Computed properties of Te4O4SeS3 (Cm)

Te4O4SeS3 was modelled from TeOSe (P21/m) by replacing 75% of the Se by S in an ordered pattern.

VASP relaxed the cell in HSE06+D3, with PBE PAW potentials (O, S, Se, Te_GW), a 520 eV cutoff, Gaussian smearing of 0.02 eV, 25% exact exchange screened at 0.2 1/Å, and energies, forces and stresses corrected to twice the k-points along each axis by r2SCAN's change. A copy was also relaxed with r2SCAN+D3(BJ) (VASP).

Computing times, on virtual CPUs of a shared Intel Xeon server
Method | k-points | One run
HSE06+D3 (VASP) | 3×3×2 | 5.7 min on 12 CPUs
r2SCAN+D3(BJ) (VASP) | 5×5×3 | 6.3 min on 1 CPU
SCAN0 (VASP) | 3×3×2 | 3.4 min on 8 CPUs
One run is the wall time to compute the 12-atom cell from scratch, at fixed geometry with those k-points, plus any analysis of its bands, orbitals and charges, which differs between methods. Semilocal runs correct the energies, forces and stresses of HSE06+D3 (VASP) for a coarse k-mesh, and a single run's time leaves them out.

Spin-orbit coupling is left out of the properties listed below, though the crystal holds Te. The formation energy's elemental references include the S8 molecule. HSE06+D3 (VASP): In tests on layered crystals, this functional mostly had a layer's own lattice within 1%, but put the layers 2 to 3% too far apart. The HSE06+D3 k-mesh is coarse, which can put its gap about 0.05 eV off.

Property | HSE06+D3 | r2SCAN+D3(BJ)
Band gap (eV) | 2.34 | 1.70
Formation energy (eV/atom) | n/a | −0.540
Volume per atom (Å³) | 20.13 | 19.25

In HSE06+D3 the gap is indirect. SCAN0 typically makes a semiconductor's gap 0.7 eV too wide. The hybrid SCAN0 in the program VASP disagrees on the band gap, giving 3.14 eV.

At 0 K, the machine-learned potential MACE-MPA-0+D3(BJ) finds a vibration that is very soft or unstable.

data_Te4O4SeS3
_symmetry_space_group_name_H-M 'Cm'
_symmetry_Int_Tables_number 8
_cell_length_a 8.928
_cell_length_b 7.144
_cell_length_c 8.372
_cell_angle_alpha 90
_cell_angle_beta 115.18
_cell_angle_gamma 90
loop_
_atom_site_label
_atom_site_fract_x
_atom_site_fract_y
_atom_site_fract_z
O1 0.2306 0.2732 0.4973
O2 0.0327 0 0.5041
O3 0.5151 0 0.5033
S1 0.1667 0.2506 0.8469
S2 0.5646 0 0.1453
Se1 0.0922 0 0.1478
Te1 0.008 0.2529 0.3182
Te2 0.7429 0 0.6688
Te3 0.2419 0 0.706